Tetragonal AgCuAl from first principles

The starting structure is that of Al (Fm-3m), with 1/3 of the Al replaced by Cu and 1/3 of the Al replaced by Ag in one ordered arrangement.

PBE: plane-wave DFT, gave the structure
MACE-MPA-0: machine-learned potential, relaxed for itself
r2SCAN: meta-GGA DFT, relaxed for itself

Computing times, on virtual CPUs of a shared Intel Xeon (Granite Rapids) server
Method | k-points | One run
PBE | 13×13×13 | 72 s on 1 CPU
r2SCAN | 13×13×13 | 81 s on 1 CPU
MACE-MPA-0 | n/a | under 1 s on 1 CPU
One run is the wall time to compute the 3-atom cell from scratch, at fixed geometry with those k-points, plus any analysis of its bands, orbitals and charges, which differs between methods.

The density of states is a broadened average over interpolated bands, and can be 20% or more from the value at the Fermi level itself. The Fermi velocity is from interpolated bands, which at times puts it 10 to 20% too low.

The crystal is tetragonal (I4mm). Its primitive cell in POSCAR format:
AgCuAl
1.0
-3.1563 0 0
0 3.1563 0
1.5782 -1.5782 -4.4538
Al Cu Ag
1 1 1
Direct
0.3203 0.3203 0.6406
0.6796 0.6796 0.3593
0.0001 0.0001 0.0001

Property | PBE | MACE-MPA-0 | r2SCAN
Formation energy (eV/atom) | −0.105 | −0.104 | −0.092
Volume per atom (Å³) | 14.79 | 14.72 | 14.32
Bulk modulus (GPa) | 111 | 98 | n/a
Density of states at E_F (states/eV per atom) | 0.23 | n/a | 0.21
Shear modulus (GPa) | 31 | 22 | n/a
Highest phonon at Γ (cm⁻¹) | 242 | 230 | n/a
Mean Fermi velocity (10⁵ m/s) | 10.9 | n/a | 11.5

It has no band gap in PBE.

At 0 K, PBE finds no imaginary vibration at the zone centre, though MACE-MPA-0 finds a vibration that is very soft or unstable.